Relaxed structures: Ta3Al2

In Ta3Al2, every Ta atom was replaced by Mo or W. Each began in the structure of Ta3Al2, and the atoms and the lattice relaxed within its symmetry.

Ta3Al2 (P4/mbm), relaxed in r2SCAN+rVV10:
{"group": "P4/mbm", "cell": {"a": 6.926, "c": 3.469}, "sites": [["Al", "4g", 0.1255, 0.3745, 0], ["Ta", "2a", 0, 0, 0], ["Ta", "4h", 0.1744, 0.6744, 0.5]]}

W3Al2 (P4/mbm), unstable to distortion according to a learned potential, relaxed in r2SCAN:
{"group": "P4/mbm", "cell": {"a": 6.719, "c": 3.348}, "sites": [["Al", "4g", 0.129, 0.371, 0], ["W", "2a", 0, 0, 0], ["W", "4h", 0.171, 0.671, 0.5]]}

W3Al2 (P4/mbm), unstable to distortion according to a learned potential, relaxed in PBEsol:
{"group": "P4/mbm", "cell": {"a": 6.712, "c": 3.326}, "sites": [["Al", "4g", 0.1291, 0.3709, 0], ["W", "2a", 0, 0, 0], ["W", "4h", 0.1707, 0.6707, 0.5]]}

W3Al2 (P4/mbm), unstable to distortion according to a learned potential, relaxed in r2SCAN+rVV10:
{"group": "P4/mbm", "cell": {"a": 6.706, "c": 3.339}, "sites": [["Al", "4g", 0.1289, 0.3711, 0], ["W", "2a", 0, 0, 0], ["W", "4h", 0.1711, 0.6711, 0.5]]}

W3Al2 (P4/mbm), held on the lattice of Ta3Al2, relaxed in r2SCAN:
{"group": "P4/mbm", "cell": {"a": 6.941, "c": 3.478}, "sites": [["Al", "4g", 0.1298, 0.3702, 0], ["W", "2a", 0, 0, 0], ["W", "4h", 0.1705, 0.6705, 0.5]]}

W3Al2 (P4/mbm), held on the lattice of Ta3Al2, relaxed in PBEsol:
{"group": "P4/mbm", "cell": {"a": 6.915, "c": 3.462}, "sites": [["Al", "4g", 0.1302, 0.3698, 0], ["W", "2a", 0, 0, 0], ["W", "4h", 0.1699, 0.6699, 0.5]]}

W3Al2 (P4/mbm), held on the lattice of Ta3Al2, relaxed in r2SCAN+rVV10:
{"group": "P4/mbm", "cell": {"a": 6.926, "c": 3.469}, "sites": [["Al", "4g", 0.1297, 0.3703, 0], ["W", "2a", 0, 0, 0], ["W", "4h", 0.1705, 0.6705, 0.5]]}
